Relaxed structures: HfAs

In HfAs, every Hf atom was replaced by Ti or Nb. Each began in the structure of HfAs, and the atoms and the lattice relaxed within its symmetry.

HfAs (P4/nmm), relaxed in PBEsol (our DFT code):
{"group": "P4/nmm", "origin": 2, "cell": {"a": 3.703, "c": 5.56}, "sites": [["As", "2c", 0.25, 0.25, 0.2977], ["Hf", "2c", 0.25, 0.25, 0.8083]]}

HfAs (P4/nmm), relaxed in WC (GPAW):
{"group": "P4/nmm", "origin": 2, "cell": {"a": 3.716, "c": 5.573}, "sites": [["As", "2c", 0.25, 0.25, 0.297], ["Hf", "2c", 0.25, 0.25, 0.8078]]}

HfAs (P4/nmm), relaxed in MS1 (VASP):
{"group": "P4/nmm", "origin": 2, "cell": {"a": 3.709, "c": 5.59}, "sites": [["As", "2c", 0.25, 0.25, 0.2984], ["Hf", "2c", 0.25, 0.25, 0.8099]]}

HfAs (P4/nmm), relaxed in HSE06 (our DFT code):
{"group": "P4/nmm", "origin": 2, "cell": {"a": 3.755, "c": 5.56}, "sites": [["As", "2c", 0.25, 0.25, 0.2872], ["Hf", "2c", 0.25, 0.25, 0.7992]]}

HfAs (P4/nmm), relaxed in HISS (our DFT code) (doubtful: this method may have relaxed the cell to another structure than the given one):
{"group": "P4/nmm", "origin": 2, "cell": {"a": 3.802, "c": 5.387}, "sites": [["As", "2c", 0.25, 0.25, 0.2568], ["Hf", "2c", 0.25, 0.25, 0.7595]]}

HfAs (P4/nmm), relaxed in AM05 (SIESTA):
{"group": "P4/nmm", "origin": 2, "cell": {"a": 3.702, "c": 5.594}, "sites": [["As", "2c", 0.25, 0.25, 0.2997], ["Hf", "2c", 0.25, 0.25, 0.8109]]}

TiAs (P4/nmm), relaxed in PBEsol (our DFT code):
{"group": "P4/nmm", "origin": 2, "cell": {"a": 3.521, "c": 5.312}, "sites": [["As", "2c", 0.25, 0.25, 0.302], ["Ti", "2c", 0.25, 0.25, 0.8145]]}

TiAs (P4/nmm), relaxed in WC (GPAW):
{"group": "P4/nmm", "origin": 2, "cell": {"a": 3.533, "c": 5.319}, "sites": [["As", "2c", 0.25, 0.25, 0.3], ["Ti", "2c", 0.25, 0.25, 0.813]]}

TiAs (P4/nmm), relaxed in MS1 (VASP):
{"group": "P4/nmm", "origin": 2, "cell": {"a": 3.551, "c": 5.354}, "sites": [["As", "2c", 0.25, 0.25, 0.3027], ["Ti", "2c", 0.25, 0.25, 0.8151]]}

TiAs (P4/nmm), relaxed in HSE06 (our DFT code):
{"group": "P4/nmm", "origin": 2, "cell": {"a": 3.55, "c": 5.331}, "sites": [["As", "2c", 0.25, 0.25, 0.2945], ["Ti", "2c", 0.25, 0.25, 0.8126]]}

TiAs (P4/nmm), relaxed in HISS (our DFT code):
{"group": "P4/nmm", "origin": 2, "cell": {"a": 3.537, "c": 5.325}, "sites": [["As", "2c", 0.25, 0.25, 0.293], ["Ti", "2c", 0.25, 0.25, 0.8137]]}

TiAs (P4/nmm), relaxed in AM05 (SIESTA):
{"group": "P4/nmm", "origin": 2, "cell": {"a": 3.531, "c": 5.346}, "sites": [["As", "2c", 0.25, 0.25, 0.3029], ["Ti", "2c", 0.25, 0.25, 0.8163]]}

NbAs (P4/nmm), relaxed in PBEsol (our DFT code):
{"group": "P4/nmm", "origin": 2, "cell": {"a": 3.408, "c": 5.79}, "sites": [["As", "2c", 0.25, 0.25, 0.3348], ["Nb", "2c", 0.25, 0.25, 0.8427]]}

NbAs (P4/nmm), relaxed in WC (GPAW):
{"group": "P4/nmm", "origin": 2, "cell": {"a": 3.414, "c": 5.806}, "sites": [["As", "2c", 0.25, 0.25, 0.3338], ["Nb", "2c", 0.25, 0.25, 0.843]]}

NbAs (P4/nmm), relaxed in MS1 (VASP):
{"group": "P4/nmm", "origin": 2, "cell": {"a": 3.415, "c": 5.801}, "sites": [["As", "2c", 0.25, 0.25, 0.3371], ["Nb", "2c", 0.25, 0.25, 0.8428]]}

NbAs (P4/nmm), relaxed in r2SCAN (our DFT code):
{"group": "P4/nmm", "origin": 2, "cell": {"a": 3.442, "c": 5.899}, "sites": [["As", "2c", 0.25, 0.25, 0.3265], ["Nb", "2c", 0.25, 0.25, 0.8442]]}

NbAs (P4/nmm), relaxed in HSE06 (our DFT code):
{"group": "P4/nmm", "origin": 2, "cell": {"a": 3.412, "c": 5.856}, "sites": [["As", "2c", 0.25, 0.25, 0.3316], ["Nb", "2c", 0.25, 0.25, 0.8451]]}

NbAs (P4/nmm), relaxed in HISS (our DFT code):
{"group": "P4/nmm", "origin": 2, "cell": {"a": 3.419, "c": 5.808}, "sites": [["As", "2c", 0.25, 0.25, 0.3286], ["Nb", "2c", 0.25, 0.25, 0.8435]]}

NbAs (P4/nmm), relaxed in AM05 (SIESTA):
{"group": "P4/nmm", "origin": 2, "cell": {"a": 3.413, "c": 5.828}, "sites": [["As", "2c", 0.25, 0.25, 0.3349], ["Nb", "2c", 0.25, 0.25, 0.8439]]}

NbAs (P4/nmm), held on the lattice of HfAs, relaxed in PBEsol (our DFT code):
{"group": "P4/nmm", "origin": 2, "cell": {"a": 3.703, "c": 5.56}, "sites": [["As", "2c", 0.25, 0.25, 0.3172], ["Nb", "2c", 0.25, 0.25, 0.828]]}

NbAs (P4/nmm), held on the lattice of HfAs, relaxed in WC (GPAW):
{"group": "P4/nmm", "origin": 2, "cell": {"a": 3.715, "c": 5.574}, "sites": [["As", "2c", 0.25, 0.25, 0.3152], ["Nb", "2c", 0.25, 0.25, 0.8275]]}

NbAs (P4/nmm), held on the lattice of HfAs, relaxed in MS1 (VASP):
{"group": "P4/nmm", "origin": 2, "cell": {"a": 3.708, "c": 5.59}, "sites": [["As", "2c", 0.25, 0.25, 0.3236], ["Nb", "2c", 0.25, 0.25, 0.8315]]}

NbAs (P4/nmm), held on the lattice of HfAs, relaxed in HSE06 (our DFT code):
{"group": "P4/nmm", "origin": 2, "cell": {"a": 3.746, "c": 5.585}, "sites": [["As", "2c", 0.25, 0.25, 0.3122], ["Nb", "2c", 0.25, 0.25, 0.8281]]}

NbAs (P4/nmm), held on the lattice of HfAs, relaxed in HISS (our DFT code):
{"group": "P4/nmm", "origin": 2, "cell": {"a": 3.757, "c": 5.514}, "sites": [["As", "2c", 0.25, 0.25, 0.3133], ["Nb", "2c", 0.25, 0.25, 0.8287]]}

NbAs (P4/nmm), held on the lattice of HfAs, relaxed in AM05 (SIESTA):
{"group": "P4/nmm", "origin": 2, "cell": {"a": 3.702, "c": 5.595}, "sites": [["As", "2c", 0.25, 0.25, 0.3188], ["Nb", "2c", 0.25, 0.25, 0.8294]]}
